Relaxed structures: CuO

Shear strain was applied to CuO between [010] and [100]. The strain is the decrease of the right angle between them, in hundredths of a radian. Only the atoms relaxed in the strained cells.

CuO (Cmce), unstable to distortion according to a learned potential, relaxed in r2SCAN+rVV10 (VASP):
{"group": "Cmce", "cell": {"a": 3.904, "b": 5.212, "c": 7.836}, "sites": [["Cu", "8f", 0, 0.2334, 0.1257], ["O", "8f", 0, 0.2286, 0.8749]]}

CuO (Cmce), +0.75% shear strain between [010] and [100], relaxed in r2SCAN+rVV10 (VASP):
{"group": "P2_1/c", "cell": {"a": 3.239, "b": 7.839, "c": 3.907, "beta": 126.67}, "sites": [["Cu", "4e", 0.0314, 0.6255, 0.2654], ["O", "4e", 0.041, 0.1252, 0.7704]]}

CuO (Cmce), +0.75% shear strain between [010] and [100], relaxed in rev-vdW-DF2 (VASP):
{"group": "P2_1/c", "cell": {"a": 3.304, "b": 7.894, "c": 3.912, "beta": 125.88}, "sites": [["Cu", "4e", 0.0415, 0.6263, 0.2706], ["O", "4e", 0.069, 0.1253, 0.784]]}

CuO (Cmce), +1.5% shear strain between [010] and [100], relaxed in r2SCAN+rVV10 (VASP):
{"group": "P2_1/c", "cell": {"a": 3.227, "b": 7.839, "c": 3.907, "beta": 126.4}, "sites": [["Cu", "4e", 0.0311, 0.6255, 0.265], ["O", "4e", 0.0419, 0.1252, 0.7706]]}

CuO (Cmce), +1.5% shear strain between [010] and [100], relaxed in rev-vdW-DF2 (VASP):
{"group": "P2_1/c", "cell": {"a": 3.292, "b": 7.894, "c": 3.913, "beta": 125.6}, "sites": [["Cu", "4e", 0.0414, 0.6263, 0.2703], ["O", "4e", 0.069, 0.1253, 0.7836]]}

CuO (Cmce), +2.25% shear strain between [010] and [100], relaxed in r2SCAN+rVV10 (VASP):
{"group": "P2_1/c", "cell": {"a": 3.215, "b": 7.839, "c": 3.907, "beta": 126.12}, "sites": [["Cu", "4e", 0.0309, 0.6255, 0.2648], ["O", "4e", 0.0423, 0.1252, 0.7705]]}

CuO (Cmce), +2.25% shear strain between [010] and [100], relaxed in rev-vdW-DF2 (VASP):
{"group": "P2_1/c", "cell": {"a": 3.28, "b": 7.894, "c": 3.913, "beta": 125.32}, "sites": [["Cu", "4e", 0.0414, 0.6263, 0.2701], ["O", "4e", 0.0691, 0.1253, 0.7832]]}
